Relaxed structures: Sr2In2Bi2As

In Sr2In2Bi2As, one Bi atom in 8 was replaced by Si, Sb or Pb. All runs used one cell of 28 atoms, in which the atoms and the lattice relaxed.

Sr2In2Bi2As (C2/m), relaxed in HSE06:
{"group": "C2/m", "cell": {"a": 13.014, "b": 4.306, "c": 8.607, "beta": 111.87}, "sites": [["As", "2a", 0, 0, 0], ["Bi", "4i", 0.2018, 0, 0.6013], ["In", "4i", 0.2218, 0, 0.1087], ["Sr", "4i", 0.0131, 0.5, 0.2613]]}

Si substituting for Bi in Sr2In2Bi2As (C2/m), 1 in 8, relaxed in r2SCAN:
28
Lattice="0 8.608 0 3.1537 -4.304 -7.8743 -12.9195 0 -0.0713" pbc="T T T"
As -9.755 0 -7.898
As 3.138 4.304 -7.854
As -3.38 -2.166 -7.829
As -3.38 2.166 -7.829
In -7.148 4.304 -7.326
In -0.804 -2.136 -7.07
In -0.804 2.136 -7.07
In -7.255 0 -6.969
Sr -10.433 -2.191 -5.808
Sr -3.982 0 -5.766
Sr -10.433 2.191 -5.808
Sr -4.009 4.304 -5.747
Bi -0.683 0 -4.763
Bi -0.675 4.304 -4.789
Bi -7.188 -2.383 -4.707
Bi -7.188 2.383 -4.707
Si -8.933 4.304 -3.364
Bi -9.075 0 -3.175
Bi -2.625 2.158 -3.12
Bi -2.625 6.45 -3.12
Sr 0.649 2.154 -2.051
Sr 0.649 6.455 -2.051
Sr -5.842 0 -2.033
Sr -5.773 4.304 -2.019
In -8.911 2.44 -1.203
In -8.911 6.168 -1.203
In -2.529 0 -0.87
In -2.507 4.304 -0.839

Si substituting for Bi in Sr2In2Bi2As (C2/m), 1 in 8, relaxed in PBEsol:
28
Lattice="0 8.509 0 3.0547 -4.2545 -7.7577 -12.7499 0 -0.1648" pbc="T T T"
As -9.673 0 -7.884
As -9.686 4.255 -7.893
As -3.424 -2.151 -7.737
As -3.424 2.151 -7.737
In -7.037 4.255 -7.369
In -0.857 -2.113 -7.001
In -0.857 2.113 -7.001
In -7.207 0 -6.889
Sr -10.346 -2.16 -5.812
Sr -10.346 2.16 -5.812
Sr -3.993 0 -5.698
Sr -4.009 4.255 -5.663
Bi -7.112 -2.383 -4.706
Bi -0.694 0 -4.708
Bi -7.112 2.383 -4.706
Bi -0.687 4.255 -4.731
Si -8.884 4.254 -3.403
Bi -8.977 0 -3.241
Bi -2.619 2.128 -3.108
Bi -2.619 6.381 -3.108
Sr -5.782 0 -2.05
Sr 0.643 2.128 -2.034
Sr -5.718 4.255 -2.019
Sr 0.643 6.381 -2.034
In -8.818 2.434 -1.269
In -8.818 6.075 -1.269
In -2.484 0 -0.868
In -2.476 4.255 -0.845

Si substituting for Bi in Sr2In2Bi2As (C2/m), 1 in 8, relaxed in HSE06:
28
Lattice="0 8.6105 0 3.1466 -4.3053 -7.8619 -12.9564 0 -0.0976" pbc="T T T"
As -9.79 0 -7.922
As -3.418 -2.168 -7.817
As -3.418 2.168 -7.817
As 3.136 4.305 -7.845
In -7.172 4.305 -7.368
In -0.834 -2.135 -7.068
In -0.834 2.135 -7.068
In -7.303 0 -6.935
Sr -10.472 -2.189 -5.836
Sr -4.002 0 -5.763
Sr -10.472 2.189 -5.836
Sr -4.034 4.305 -5.738
Bi -0.715 0 -4.753
Bi -0.709 4.305 -4.786
Bi -7.233 -2.423 -4.691
Bi -7.233 2.423 -4.691
Si -8.978 4.305 -3.4
Bi -9.075 0 -3.219
Bi -2.622 2.163 -3.129
Bi -2.622 6.448 -3.129
Sr 0.645 2.152 -2.054
Sr 0.645 6.458 -2.054
Sr -5.867 0 -2.028
Sr -5.79 4.305 -2.01
In -8.925 2.447 -1.24
In -8.925 6.163 -1.24
In -2.524 0 -0.881
In -2.503 4.305 -0.84

Sb substituting for Bi in Sr2In2Bi2As (C2/m), 1 in 8, relaxed in r2SCAN:
28
Lattice="0 8.6104 0 3.2092 -4.3052 -7.9689 -12.9513 0 0.0056" pbc="T T T"
As -3.282 -2.155 -7.954
As -3.282 2.155 -7.954
As 3.203 4.305 -7.955
As -9.755 0 -7.927
In -0.732 -2.135 -7.126
In -7.207 0 -7.096
In -0.732 2.135 -7.126
In -7.192 4.305 -7.15
Sr -3.935 0 -5.865
Sr -3.945 4.305 -5.866
Sr -10.414 -2.169 -5.838
Sr -10.414 2.169 -5.838
Bi -7.146 -2.159 -4.789
Bi -0.646 0 -4.798
Bi -7.146 2.159 -4.789
Bi -0.658 4.305 -4.823
Bi -2.595 2.155 -3.171
Sb -9.054 4.305 -3.176
Bi -2.595 6.456 -3.171
Bi -9.082 0 -3.148
Sr -5.811 0 -2.073
Sr 0.673 2.165 -2.067
Sr -5.826 4.305 -2.079
Sr 0.673 6.445 -2.067
In -2.531 0 -0.869
In -9.005 2.221 -0.915
In -2.526 4.305 -0.879
In -9.005 6.39 -0.915

Sb substituting for Bi in Sr2In2Bi2As (C2/m), 1 in 8, relaxed in PBEsol:
28
Lattice="0 8.5092 0 3.1191 -4.2546 -7.8629 -12.7845 0 -0.0738" pbc="T T T"
As -3.293 -2.134 -7.884
As -9.679 0 -7.899
As -3.293 2.134 -7.884
As -9.67 4.255 -7.919
In -0.759 -2.111 -7.053
In -7.153 0 -7.051
In -0.759 2.111 -7.053
In -7.126 4.255 -7.126
Sr -10.324 -2.144 -5.829
Sr -3.928 0 -5.816
Sr -10.324 2.144 -5.829
Sr -3.94 4.255 -5.809
Bi -7.069 -2.145 -4.767
Bi -7.069 2.145 -4.767
Bi -0.665 4.255 -4.761
Bi -0.644 0 -4.74
Bi -9.003 0 -3.186
Bi -2.596 2.125 -3.167
Sb -8.97 4.255 -3.22
Bi -2.596 6.385 -3.167
Sr -5.744 0 -2.095
Sr -5.759 4.255 -2.093
Sr 0.659 2.14 -2.048
Sr 0.659 6.369 -2.048
In -8.902 2.198 -0.966
In -8.902 6.311 -0.966
In -2.507 0 -0.878
In -2.506 4.255 -0.892

Sb substituting for Bi in Sr2In2Bi2As (C2/m), 1 in 8, relaxed in HSE06:
28
Lattice="0 8.5904 0 3.215 -4.2952 -7.9693 -12.9969 0 -0.0034" pbc="T T T"
As -3.304 -2.15 -7.954
As -3.304 2.15 -7.954
As 3.199 0 -7.93
As 3.207 4.295 -7.948
In -7.227 4.295 -7.157
In -0.75 -2.128 -7.129
In -7.248 0 -7.102
In -0.75 2.128 -7.129
Sr -3.951 0 -5.867
Sr -3.964 4.295 -5.869
Sr -10.456 -2.162 -5.847
Sr -10.456 2.162 -5.847
Bi -7.194 -2.154 -4.779
Bi -0.659 0 -4.793
Bi -7.194 2.154 -4.779
Bi -0.682 4.295 -4.815
Bi -9.105 0 -3.165
Bi -2.584 2.15 -3.191
Sb -9.057 4.295 -3.212
Bi -2.584 6.44 -3.191
Sr -5.839 0 -2.068
Sr 0.67 2.158 -2.06
Sr -5.845 4.295 -2.074
Sr 0.67 6.433 -2.06
In -2.528 0 -0.88
In -9.027 2.226 -0.932
In -2.529 4.295 -0.888
In -9.027 6.365 -0.932

Pb substituting for Bi in Sr2In2Bi2As (C2/m), 1 in 8, relaxed in r2SCAN:
28
Lattice="0 8.6668 0 3.1407 -4.3334 -7.9325 -12.9434 0 -0.1019" pbc="T T T"
As -3.335 -2.173 -7.933
As -3.335 2.173 -7.933
In -7.244 4.333 -7.213
In -0.794 -2.172 -7.09
In -7.281 0 -7.087
In -0.794 2.172 -7.09
Sr -10.458 -2.158 -6.006
Sr -10.458 2.158 -6.006
Sr -3.999 0 -5.862
Sr -3.999 4.333 -5.859
Bi -7.189 -2.259 -4.826
Bi -0.718 0 -4.809
Bi -7.189 2.259 -4.826
Bi -0.702 4.333 -4.8
Pb -9.165 4.333 -3.304
Bi -9.079 0 -3.223
Bi -2.641 2.174 -3.149
Bi -2.641 6.493 -3.149
Sr -5.824 0 -2.094
Sr 0.652 2.152 -2.128
Sr -5.812 4.333 -2.085
Sr 0.652 6.514 -2.128
In -8.962 2.245 -0.984
In -8.962 6.422 -0.984
In -2.534 0 -0.871
In -2.534 4.333 -0.85
As -12.907 4.333 -0.155
As 0.013 0 -0.036

Pb substituting for Bi in Sr2In2Bi2As (C2/m), 1 in 8, relaxed in PBEsol:
28
Lattice="0 8.5584 0 3.0552 -4.2792 -7.8249 -12.7899 0 -0.1792" pbc="T T T"
As -3.349 -2.148 -7.859
As -3.349 2.148 -7.859
In -7.179 4.279 -7.203
In -0.825 -2.147 -7.017
In -7.23 0 -7.035
In -0.825 2.147 -7.017
Sr -10.375 -2.124 -5.991
Sr -10.375 2.124 -5.991
Sr -4 0 -5.808
Sr -3.999 4.279 -5.804
Bi -7.111 -2.237 -4.807
Bi -7.111 2.237 -4.807
Bi -0.728 0 -4.742
Bi -0.712 4.279 -4.734
Bi -9.001 0 -3.262
Pb -9.095 4.279 -3.333
Bi -2.646 2.148 -3.145
Bi -2.646 6.411 -3.145
Sr -5.765 0 -2.114
Sr 0.642 2.121 -2.108
Sr -5.75 4.279 -2.097
Sr 0.642 6.438 -2.108
In -8.872 2.231 -1.034
In -8.872 6.327 -1.034
In -2.512 0 -0.882
In -2.509 4.279 -0.854
As -12.778 0 -0.206
As -12.746 4.279 -0.239

Pb substituting for Bi in Sr2In2Bi2As (C2/m), 1 in 8, relaxed in HSE06:
28
Lattice="0 8.6571 0 3.1407 -4.3285 -7.9198 -12.9939 0 -0.1218" pbc="T T T"
As -3.359 -2.171 -7.926
As -3.359 2.171 -7.926
In -7.291 4.329 -7.223
In -0.816 -2.172 -7.082
In -7.336 0 -7.069
In -0.816 2.172 -7.082
Sr -10.508 -2.154 -6.026
Sr -10.508 2.154 -6.026
Sr -4.021 0 -5.862
Sr -4.023 4.329 -5.859
Bi -7.243 -2.262 -4.821
Bi -0.746 0 -4.796
Bi -7.243 2.262 -4.821
Bi -0.728 4.329 -4.786
Pb -9.206 4.329 -3.322
Bi -9.095 0 -3.242
Bi -2.641 2.174 -3.161
Bi -2.641 6.483 -3.161
Sr -5.847 0 -2.093
Sr 0.649 2.148 -2.128
Sr -5.838 4.329 -2.086
Sr 0.649 6.509 -2.128
In -8.983 2.254 -1.002
In -8.983 6.403 -1.002
In -2.534 0 -0.881
In -2.537 4.329 -0.849
As -12.955 4.329 -0.183
As 0.014 0 -0.04
